Relaxed structures: Mg8SeTe7

A uniaxial stress strained Mg8SeTe7 along [010]. Positive strain is tensile. Indices refer to the conventional cell of the ordered crystal (Pmm2). On the cubic axes of the simpler crystal in which Se and Te aren't told apart, [010] is of the type <110>. The atoms and the rest of the lattice relaxed, so that the only stress is the imposed one.

Mg8SeTe7 (Pmm2), relaxed in HSE06 (our DFT code):
{"group": "Pmm2", "cell": {"a": 4.529, "b": 9.061, "c": 12.766}, "sites": [["Mg", "1a", 0, 0, 0.005], ["Mg", "1a", 0, 0, 0.4991], ["Mg", "1b", 0, 0.5, 0.0011], ["Mg", "1b", 0, 0.5, 0.4844], ["Mg", "2h", 0.5, 0.251, 0.747], ["Mg", "2h", 0.5, 0.2641, 0.2585], ["Se", "1d", 0.5, 0.5, 0.3762], ["Te", "1c", 0.5, 0, 0.3733], ["Te", "1c", 0.5, 0, 0.8754], ["Te", "1d", 0.5, 0.5, 0.8746], ["Te", "2g", 0, 0.2535, 0.1309], ["Te", "2g", 0, 0.2556, 0.6191]]}

Mg8SeTe7 (Pmm2), relaxed in SCAN (VASP):
{"group": "Pmm2", "cell": {"a": 4.519, "b": 9.042, "c": 12.734}, "sites": [["Mg", "1a", 0, 0, 0.0054], ["Mg", "1a", 0, 0, 0.4987], ["Mg", "1b", 0, 0.5, 0.0009], ["Mg", "1b", 0, 0.5, 0.4845], ["Mg", "2h", 0.5, 0.2507, 0.7469], ["Mg", "2h", 0.5, 0.2649, 0.2586], ["Se", "1d", 0.5, 0.5, 0.3767], ["Te", "1c", 0.5, 0, 0.3727], ["Te", "1c", 0.5, 0, 0.8757], ["Te", "1d", 0.5, 0.5, 0.8743], ["Te", "2g", 0, 0.2539, 0.1309], ["Te", "2g", 0, 0.2553, 0.6191]]}

Mg8SeTe7 (Pmm2), +1.5% uniaxial strain along [010], relaxed in HSE06 (our DFT code):
{"group": "Pmm2", "cell": {"a": 4.53, "b": 9.197, "c": 12.635}, "sites": [["Mg", "1a", 0, 0, 0.006], ["Mg", "1a", 0, 0, 0.4994], ["Mg", "1b", 0, 0.5, 0.0017], ["Mg", "1b", 0, 0.5, 0.4851], ["Mg", "2h", 0.5, 0.2509, 0.7476], ["Mg", "2h", 0.5, 0.2642, 0.2593], ["Se", "1d", 0.5, 0.5, 0.3758], ["Te", "1c", 0.5, 0, 0.3722], ["Te", "1c", 0.5, 0, 0.8749], ["Te", "1d", 0.5, 0.5, 0.8738], ["Te", "2g", 0, 0.2537, 0.1304], ["Te", "2g", 0, 0.2552, 0.6183]]}

Mg8SeTe7 (Pmm2), +1.5% uniaxial strain along [010], relaxed in PBEsol (our DFT code):
{"group": "Pmm2", "cell": {"a": 4.516, "b": 9.167, "c": 12.563}, "sites": [["Mg", "1a", 0, 0, 0.0063], ["Mg", "1a", 0, 0, 0.4993], ["Mg", "1b", 0, 0.5, 0.0016], ["Mg", "1b", 0, 0.5, 0.4847], ["Mg", "2h", 0.5, 0.2507, 0.7475], ["Mg", "2h", 0.5, 0.2645, 0.2596], ["Se", "1d", 0.5, 0.5, 0.3762], ["Te", "1c", 0.5, 0, 0.3717], ["Te", "1c", 0.5, 0, 0.875], ["Te", "1d", 0.5, 0.5, 0.8736], ["Te", "2g", 0, 0.2538, 0.1305], ["Te", "2g", 0, 0.2554, 0.6181]]}

Mg8SeTe7 (Pmm2), +1.5% uniaxial strain along [010], relaxed in r2SCAN (our DFT code):
{"group": "Pmm2", "cell": {"a": 4.532, "b": 9.2, "c": 12.631}, "sites": [["Mg", "1a", 0, 0, 0.0062], ["Mg", "1a", 0, 0, 0.4994], ["Mg", "1b", 0, 0.5, 0.0017], ["Mg", "1b", 0, 0.5, 0.4848], ["Mg", "2h", 0.5, 0.2509, 0.7475], ["Mg", "2h", 0.5, 0.2643, 0.2595], ["Se", "1d", 0.5, 0.5, 0.3758], ["Te", "1c", 0.5, 0, 0.3722], ["Te", "1c", 0.5, 0, 0.8749], ["Te", "1d", 0.5, 0.5, 0.8738], ["Te", "2g", 0, 0.2538, 0.1305], ["Te", "2g", 0, 0.2552, 0.6182]]}

Mg8SeTe7 (Pmm2), +1.5% uniaxial strain along [010], relaxed in SCAN (VASP):
{"group": "Pmm2", "cell": {"a": 4.52, "b": 9.178, "c": 12.599}, "sites": [["Mg", "1a", 0, 0, 0.0064], ["Mg", "1a", 0, 0, 0.4993], ["Mg", "1b", 0, 0.5, 0.0015], ["Mg", "1b", 0, 0.5, 0.4849], ["Mg", "2h", 0.5, 0.2507, 0.7476], ["Mg", "2h", 0.5, 0.2647, 0.2595], ["Se", "1d", 0.5, 0.5, 0.376], ["Te", "1c", 0.5, 0, 0.3719], ["Te", "1c", 0.5, 0, 0.8751], ["Te", "1d", 0.5, 0.5, 0.8735], ["Te", "2g", 0, 0.254, 0.1304], ["Te", "2g", 0, 0.2552, 0.6183]]}

Mg8SeTe7 (Pmm2), +3% uniaxial strain along [010], relaxed in HSE06 (our DFT code):
{"group": "Pmm2", "cell": {"a": 4.531, "b": 9.333, "c": 12.496}, "sites": [["Mg", "1a", 0, 0, 0.0071], ["Mg", "1a", 0, 0, 0.4997], ["Mg", "1b", 0, 0.5, 0.0023], ["Mg", "1b", 0, 0.5, 0.4857], ["Mg", "2h", 0.5, 0.2508, 0.7482], ["Mg", "2h", 0.5, 0.2643, 0.2602], ["Se", "1d", 0.5, 0.5, 0.3754], ["Te", "1c", 0.5, 0, 0.3711], ["Te", "1c", 0.5, 0, 0.8744], ["Te", "1d", 0.5, 0.5, 0.8729], ["Te", "2g", 0, 0.2539, 0.1298], ["Te", "2g", 0, 0.2548, 0.6174]]}

Mg8SeTe7 (Pmm2), +3% uniaxial strain along [010], relaxed in PBEsol (our DFT code):
{"group": "Pmm2", "cell": {"a": 4.519, "b": 9.302, "c": 12.413}, "sites": [["Mg", "1a", 0, 0, 0.0076], ["Mg", "1a", 0, 0, 0.4995], ["Mg", "1b", 0, 0.5, 0.0022], ["Mg", "1b", 0, 0.5, 0.4855], ["Mg", "2h", 0.5, 0.2505, 0.7482], ["Mg", "2h", 0.5, 0.2647, 0.2606], ["Se", "1d", 0.5, 0.5, 0.3759], ["Te", "1c", 0.5, 0, 0.3704], ["Te", "1c", 0.5, 0, 0.8746], ["Te", "1d", 0.5, 0.5, 0.8726], ["Te", "2g", 0, 0.254, 0.13], ["Te", "2g", 0, 0.2549, 0.6171]]}

Mg8SeTe7 (Pmm2), +3% uniaxial strain along [010], relaxed in r2SCAN (our DFT code):
{"group": "Pmm2", "cell": {"a": 4.534, "b": 9.336, "c": 12.488}, "sites": [["Mg", "1a", 0, 0, 0.0072], ["Mg", "1a", 0, 0, 0.4997], ["Mg", "1b", 0, 0.5, 0.0023], ["Mg", "1b", 0, 0.5, 0.4854], ["Mg", "2h", 0.5, 0.2508, 0.7481], ["Mg", "2h", 0.5, 0.2644, 0.2604], ["Se", "1d", 0.5, 0.5, 0.3754], ["Te", "1c", 0.5, 0, 0.3711], ["Te", "1c", 0.5, 0, 0.8744], ["Te", "1d", 0.5, 0.5, 0.8729], ["Te", "2g", 0, 0.2541, 0.13], ["Te", "2g", 0, 0.2548, 0.6173]]}

Mg8SeTe7 (Pmm2), +3% uniaxial strain along [010], relaxed in SCAN (VASP):
{"group": "Pmm2", "cell": {"a": 4.523, "b": 9.313, "c": 12.456}, "sites": [["Mg", "1a", 0, 0, 0.0074], ["Mg", "1a", 0, 0, 0.4997], ["Mg", "1b", 0, 0.5, 0.0023], ["Mg", "1b", 0, 0.5, 0.4852], ["Mg", "2h", 0.5, 0.2508, 0.7482], ["Mg", "2h", 0.5, 0.2646, 0.2605], ["Se", "1d", 0.5, 0.5, 0.3753], ["Te", "1c", 0.5, 0, 0.371], ["Te", "1c", 0.5, 0, 0.8745], ["Te", "1d", 0.5, 0.5, 0.8728], ["Te", "2g", 0, 0.254, 0.13], ["Te", "2g", 0, 0.255, 0.6173]]}

Mg8SeTe7 (Pmm2), +4.5% uniaxial strain along [010], relaxed in HSE06 (our DFT code):
{"group": "Pmm2", "cell": {"a": 4.533, "b": 9.469, "c": 12.349}, "sites": [["Mg", "1a", 0, 0, 0.0082], ["Mg", "1a", 0, 0, 0.4999], ["Mg", "1b", 0, 0.5, 0.0029], ["Mg", "1b", 0, 0.5, 0.4864], ["Mg", "2h", 0.5, 0.2506, 0.7488], ["Mg", "2h", 0.5, 0.2644, 0.2612], ["Se", "1d", 0.5, 0.5, 0.3751], ["Te", "1c", 0.5, 0, 0.37], ["Te", "1c", 0.5, 0, 0.8739], ["Te", "1d", 0.5, 0.5, 0.872], ["Te", "2g", 0, 0.2541, 0.1294], ["Te", "2g", 0, 0.2544, 0.6165]]}

Mg8SeTe7 (Pmm2), +4.5% uniaxial strain along [010], relaxed in PBEsol (our DFT code):
{"group": "Pmm2", "cell": {"a": 4.522, "b": 9.438, "c": 12.252}, "sites": [["Mg", "1a", 0, 0, 0.0089], ["Mg", "1a", 0, 0, 0.4996], ["Mg", "1b", 0, 0.5, 0.0028], ["Mg", "1b", 0, 0.5, 0.4862], ["Mg", "2h", 0.5, 0.2503, 0.7488], ["Mg", "2h", 0.5, 0.2648, 0.2617], ["Se", "1d", 0.5, 0.5, 0.3756], ["Te", "1c", 0.5, 0, 0.369], ["Te", "1c", 0.5, 0, 0.8742], ["Te", "1d", 0.5, 0.5, 0.8716], ["Te", "2g", 0, 0.2543, 0.1295], ["Te", "2g", 0, 0.2544, 0.6161]]}

Mg8SeTe7 (Pmm2), +4.5% uniaxial strain along [010], relaxed in r2SCAN (our DFT code):
{"group": "Pmm2", "cell": {"a": 4.538, "b": 9.472, "c": 12.338}, "sites": [["Mg", "1a", 0, 0, 0.0084], ["Mg", "1a", 0, 0, 0.4999], ["Mg", "1b", 0, 0.5, 0.0029], ["Mg", "1b", 0, 0.5, 0.4861], ["Mg", "2h", 0.5, 0.2506, 0.7487], ["Mg", "2h", 0.5, 0.2646, 0.2614], ["Se", "1d", 0.5, 0.5, 0.3751], ["Te", "1c", 0.5, 0, 0.3699], ["Te", "1c", 0.5, 0, 0.874], ["Te", "1d", 0.5, 0.5, 0.8719], ["Te", "2g", 0, 0.2543, 0.1295], ["Te", "2g", 0, 0.2544, 0.6164]]}

Mg8SeTe7 (Pmm2), +4.5% uniaxial strain along [010], relaxed in SCAN (VASP):
{"group": "Pmm2", "cell": {"a": 4.526, "b": 9.449, "c": 12.308}, "sites": [["Mg", "1a", 0, 0, 0.0084], ["Mg", "1a", 0, 0, 0.5], ["Mg", "1b", 0, 0.5, 0.0029], ["Mg", "1b", 0, 0.5, 0.4857], ["Mg", "2h", 0.5, 0.2507, 0.7488], ["Mg", "2h", 0.5, 0.2646, 0.2614], ["Se", "1d", 0.5, 0.5, 0.3748], ["Te", "1c", 0.5, 0, 0.37], ["Te", "1c", 0.5, 0, 0.874], ["Te", "1d", 0.5, 0.5, 0.872], ["Te", "2g", 0, 0.2541, 0.1295], ["Te", "2g", 0, 0.2546, 0.6164]]}

Mg8SeTe7 (Pmm2), +4.5% uniaxial strain along [010], other dimensions held, relaxed in HSE06 (our DFT code):
{"group": "Pmm2", "cell": {"a": 4.529, "b": 9.469, "c": 12.766}, "sites": [["Mg", "1a", 0, 0, 0.007], ["Mg", "1a", 0, 0, 0.5003], ["Mg", "1b", 0, 0.5, 0.003], ["Mg", "1b", 0, 0.5, 0.4867], ["Mg", "2h", 0.5, 0.2511, 0.7488], ["Mg", "2h", 0.5, 0.264, 0.2603], ["Se", "1d", 0.5, 0.5, 0.3746], ["Te", "1c", 0.5, 0, 0.3711], ["Te", "1c", 0.5, 0, 0.8738], ["Te", "1d", 0.5, 0.5, 0.8726], ["Te", "2g", 0, 0.2539, 0.1291], ["Te", "2g", 0, 0.2544, 0.6172]]}

Mg8SeTe7 (Pmm2), +4.5% uniaxial strain along [010], other dimensions held, relaxed in PBEsol (our DFT code):
{"group": "Pmm2", "cell": {"a": 4.515, "b": 9.438, "c": 12.706}, "sites": [["Mg", "1a", 0, 0, 0.0075], ["Mg", "1a", 0, 0, 0.5002], ["Mg", "1b", 0, 0.5, 0.003], ["Mg", "1b", 0, 0.5, 0.4866], ["Mg", "2h", 0.5, 0.2509, 0.7488], ["Mg", "2h", 0.5, 0.2643, 0.2607], ["Se", "1d", 0.5, 0.5, 0.3748], ["Te", "1c", 0.5, 0, 0.3705], ["Te", "1c", 0.5, 0, 0.8738], ["Te", "1d", 0.5, 0.5, 0.8723], ["Te", "2g", 0, 0.2539, 0.1292], ["Te", "2g", 0, 0.2546, 0.6169]]}

Mg8SeTe7 (Pmm2), +4.5% uniaxial strain along [010], other dimensions held, relaxed in r2SCAN (our DFT code):
{"group": "Pmm2", "cell": {"a": 4.53, "b": 9.472, "c": 12.766}, "sites": [["Mg", "1a", 0, 0, 0.0073], ["Mg", "1a", 0, 0, 0.5003], ["Mg", "1b", 0, 0.5, 0.003], ["Mg", "1b", 0, 0.5, 0.4865], ["Mg", "2h", 0.5, 0.2511, 0.7488], ["Mg", "2h", 0.5, 0.2642, 0.2605], ["Se", "1d", 0.5, 0.5, 0.3746], ["Te", "1c", 0.5, 0, 0.371], ["Te", "1c", 0.5, 0, 0.8738], ["Te", "1d", 0.5, 0.5, 0.8725], ["Te", "2g", 0, 0.2541, 0.1292], ["Te", "2g", 0, 0.2545, 0.617]]}

Mg8SeTe7 (Pmm2), +4.5% uniaxial strain along [010], other dimensions held, relaxed in SCAN (VASP):
{"group": "Pmm2", "cell": {"a": 4.519, "b": 9.449, "c": 12.734}, "sites": [["Mg", "1a", 0, 0, 0.007], ["Mg", "1a", 0, 0, 0.5006], ["Mg", "1b", 0, 0.5, 0.0034], ["Mg", "1b", 0, 0.5, 0.4861], ["Mg", "2h", 0.5, 0.2514, 0.7487], ["Mg", "2h", 0.5, 0.2641, 0.2607], ["Se", "1d", 0.5, 0.5, 0.3743], ["Te", "1c", 0.5, 0, 0.3712], ["Te", "1c", 0.5, 0, 0.8733], ["Te", "1d", 0.5, 0.5, 0.8726], ["Te", "2g", 0, 0.2537, 0.1294], ["Te", "2g", 0, 0.2548, 0.617]]}
